Crystal record: CsRbPdS2 (Imm2)

The starting structure is a calculated one from the Open Quantum Materials Database.

How was it computed?
Our DFT code relaxed the cell in HSE06, with our DFT code's soft PAW datasets, plane waves to 420 eV, Gaussian smearing of 0.02 eV. A copy was also relaxed with r2SCAN (our DFT code), r2SCAN+SOC (our DFT code) and the machine-learned potential PET-MAD-S 1.6.

Computing times, on virtual CPUs of a shared Intel Xeon server
Method | k-points | One run
HSE06 (our DFT code) | 7×7×7 | 94 s on 4 CPUs
HSE06 (VASP) | 4×4×4 | not given
r2SCAN (our DFT code) | 7×7×7 | 92 s on 1 CPU
mTASK (VASP) | 7×7×7 | not given
r2SCAN+SOC (our DFT code) | 7×7×7 | 2.7 min on 1 CPU
HSE03 (our DFT code) | 4×4×4 | 88 s on 1 CPU
PET-MAD-S 1.6 | n/a | under 1 s on 1 CPU
One run is the wall time to compute the 5-atom cell from scratch, at fixed geometry with those k-points, plus any analysis of its bands, orbitals and charges, which differs between methods. Semilocal runs correct the energies, forces and stresses of HSE06 (VASP) and HSE03 (our DFT code) for a coarse k-mesh, and a single run's time leaves them out.

The formation energy's elemental references include the S8 molecule.

What does the calculation predict?
Property | HSE06 | r2SCAN | r2SCAN+SOC | PET-MAD-S 1.6
Band gap (eV) | 2.22 | 1.29 | 1.28 | n/a
Formation energy (eV/atom) | −1.013 | −1.069 | −1.069 | −1.072
Volume per atom (Å³) | 28.13 | 28.06 | 28.06 | 27.86
Bulk modulus (GPa) | n/a | n/a | n/a | 35
Harmonic-mean electron mass (m_e) | n/a | 1.089 | 1.099 | n/a
Harmonic-mean hole mass (m_e) | n/a | 1.30 | 1.31 | n/a
Shear modulus (GPa) | n/a | n/a | n/a | 15

In HSE06 the gap is indirect; the valence edge is mainly S p and Pd d. mTASK in the program VASP disagrees on the harmonic-mean electron mass, giving 1.395 m_e.

What is known of its stability?
At 0 K, PBEsol in our DFT code finds no imaginary vibration at the zone centre.

Where are the atoms?
The crystal is orthorhombic (Imm2). Its primitive cell in POSCAR format:
CsRbPdS2
1.0
3.6791 0 0
-1.8395 3.7519 5.0949
1.8395 -3.7519 5.0949
S Rb Pd Cs
2 1 1 1
Direct
0.2028 0.5143 0.1087
0.7972 0.1087 0.5143
0 0.6206 0.6206
0.5 0.3117 0.3117
0 0.999 0.999